Crystal record: Cr2PCl (P-4m2)

This crystal was derived from Co2PCl (C2; itself made from CuO by substitution) by replacing Co by Ni, then replacing Ni by Cr.

We optimised the atoms and lattice with plane-wave PBE in VASP, keeping the symmetry. We then ran r2SCAN (VASP) on the result. For comparison we relaxed it with the machine-learned potential SevenNet-0.

Computing times, on virtual CPUs of a shared server
Method | k-points | One run
PBE (VASP) | 12×12×6 | 4.2 min on 2 CPUs
r2SCAN (VASP) | 12×12×6 | 11 min on 8 CPUs
SevenNet-0 | n/a | under 1 s on 1 CPU
One run is the wall time to compute the 4-atom cell from scratch, at fixed geometry with those k-points, plus any analysis of its bands, orbitals and charges, which differs between methods.

A machine-learned potential finds that this structure, once disturbed, distorts and gains at least 256 meV per atom. The formation energy's elemental references include orthorhombic P. Bulk Cr2PCl was computed with parallel spins. At its relaxed geometry under PBE, the lower of two antiparallel starts ends about 15 meV per magnetic atom higher, and no other order was tried.

The crystal is tetragonal (P-4m2). Its primitive cell in fractional coordinates:
a, b, c = 3.533, 3.533, 6.908 Å; α, β, γ = 90°, 90°, 90°
P 0.5 0.5 0
Cl 0.5 0.5 0.5
Cr 0.5 0 0.2261
Cr 0 0.5 0.7739

Cr has 2 Cl at 2.59 and 2 P at 2.36 Å.

Property | Method and value
Band gap (eV) | PBE gives 0.00, r2SCAN gives 0.33
Formation energy (eV/atom) | PBE gives −0.016, SevenNet-0 gives −0.031
Spin moment per atom (μB) | PBE gives 2.00, r2SCAN gives 2.00
Volume per atom (Å³) | PBE gives 21.55, SevenNet-0 gives 20.51
Highest TO phonon at Γ (cm⁻¹) | PBE gives 374, SevenNet-0 gives 395

It has no band gap in PBE. Local-orbital BLYP in the program SIESTA disagrees on the volume per atom, giving 23.33 Å³.

At 0 K, PBE finds it unstable against strain, though PBE in the program GPAW finds no imaginary vibration at the zone centre.